Relaxed structures: Li3SbS4

In Li3SbS4, every S atom was replaced by O or Te. Each began in the structure of Li3SbS4, and the atoms and the lattice relaxed within its symmetry.

Li3SbS4 (P-43m), relaxed in PBE (VASP):
{"group": "P-43m", "cell": {"a": 6.171}, "sites": [["Li", "3d", 0, 0, 0.5], ["S", "4e", 0.2197, 0.2197, 0.2197], ["Sb", "1a", 0, 0, 0]]}

Li3SbS4 (P-43m), relaxed in LDA (Quantum ESPRESSO):
{"group": "P-43m", "cell": {"a": 5.933}, "sites": [["Li", "3d", 0, 0, 0.5], ["S", "4e", 0.2264, 0.2264, 0.2264], ["Sb", "1a", 0, 0, 0]]}

Li3SbS4 (P-43m), relaxed in r2SCAN (GPAW):
{"group": "P-43m", "cell": {"a": 6.146}, "sites": [["Li", "3d", 0, 0, 0.5], ["S", "4e", 0.2185, 0.2185, 0.2185], ["Sb", "1a", 0, 0, 0]]}

Li3SbS4 (P-43m), relaxed in PBEsol+D3(BJ) (SIESTA):
{"group": "P-43m", "cell": {"a": 5.904}, "sites": [["Li", "3d", 0, 0, 0.5], ["S", "4e", 0.231, 0.231, 0.231], ["Sb", "1a", 0, 0, 0]]}

Li3SbO4 (P-43m), unstable to distortion according to a learned potential, relaxed in LDA (Quantum ESPRESSO):
{"group": "P-43m", "cell": {"a": 5.282}, "sites": [["Li", "3d", 0, 0, 0.5], ["O", "4e", 0.2047, 0.2047, 0.2047], ["Sb", "1a", 0, 0, 0]]}

Li3SbO4 (P-43m), unstable to distortion according to a learned potential, relaxed in PBEsol+D3(BJ) (SIESTA):
{"group": "P-43m", "cell": {"a": 5.34}, "sites": [["Li", "3d", 0, 0, 0.5], ["O", "4e", 0.206, 0.206, 0.206], ["Sb", "1a", 0, 0, 0]]}

Li3SbTe4 (P-43m), relaxed in PBE (VASP):
{"group": "P-43m", "cell": {"a": 6.829}, "sites": [["Li", "3d", 0, 0, 0.5], ["Sb", "1a", 0, 0, 0], ["Te", "4e", 0.2311, 0.2311, 0.2311]]}

Li3SbTe4 (P-43m), relaxed in r2SCAN (GPAW):
{"group": "P-43m", "cell": {"a": 6.805}, "sites": [["Li", "3d", 0, 0, 0.5], ["Sb", "1a", 0, 0, 0], ["Te", "4e", 0.2298, 0.2298, 0.2298]]}
